Relaxed structures: CsTlP2S6

Biaxial strain was applied to CsTlP2S6 in the (100) plane. Positive strain is tensile. Indices refer to the conventional cell of the ordered crystal (Imm2). The atoms and the rest of the lattice relaxed, so that the only stress is the imposed one.

CsTlP2S6 (Imm2), -2.4% biaxial strain in the (100) plane, relaxed in PBEsol (VASP):
{"group": "Imm2", "cell": {"a": 7.136, "b": 8.845, "c": 8.16}, "sites": [["Cs", "2a", 0, 0, 0.7062], ["P", "4d", 0, 0.3343, 0.0071], ["S", "2b", 0, 0.5, 0.1987], ["S", "2b", 0, 0.5, 0.8156], ["S", "8e", 0.2354, 0.2156, 0.0072], ["Tl", "2a", 0, 0, 0.2363]]}

CsTlP2S6 (Imm2), -1.2% biaxial strain in the (100) plane, relaxed in PBEsol (VASP):
{"group": "Imm2", "cell": {"a": 7.105, "b": 8.954, "c": 8.26}, "sites": [["Cs", "2a", 0, 0, 0.7093], ["P", "4d", 0, 0.3356, 0.0072], ["S", "2b", 0, 0.5, 0.1961], ["S", "2b", 0, 0.5, 0.8183], ["S", "8e", 0.2364, 0.2182, 0.0074], ["Tl", "2a", 0, 0, 0.2324]]}

CsTlP2S6 (Imm2), +1.2% biaxial strain in the (100) plane, relaxed in PBEsol (VASP):
{"group": "Imm2", "cell": {"a": 7.06, "b": 9.171, "c": 8.461}, "sites": [["Cs", "2a", 0, 0, 0.7158], ["P", "4d", 0, 0.3383, 0.0075], ["S", "2b", 0, 0.5, 0.1913], ["S", "2b", 0, 0.5, 0.8235], ["S", "8e", 0.2379, 0.2238, 0.0078], ["Tl", "2a", 0, 0, 0.2231]]}

CsTlP2S6 (Imm2), +2.4% biaxial strain in the (100) plane, relaxed in PBEsol (VASP):
{"group": "Imm2", "cell": {"a": 7.043, "b": 9.28, "c": 8.561}, "sites": [["Cs", "2a", 0, 0, 0.719], ["P", "4d", 0, 0.3397, 0.0077], ["S", "2b", 0, 0.5, 0.1891], ["S", "2b", 0, 0.5, 0.826], ["S", "8e", 0.2385, 0.2265, 0.0081], ["Tl", "2a", 0, 0, 0.218]]}

CsTlP2S6 (Imm2), +2.4% biaxial strain in the (100) plane, other dimensions held, relaxed in PBEsol (VASP):
{"group": "Imm2", "cell": {"a": 7.079, "b": 9.28, "c": 8.561}, "sites": [["Cs", "2a", 0, 0, 0.7181], ["P", "4d", 0, 0.3397, 0.0079], ["S", "2b", 0, 0.5, 0.1893], ["S", "2b", 0, 0.5, 0.8263], ["S", "8e", 0.2372, 0.2264, 0.0083], ["Tl", "2a", 0, 0, 0.2174]]}
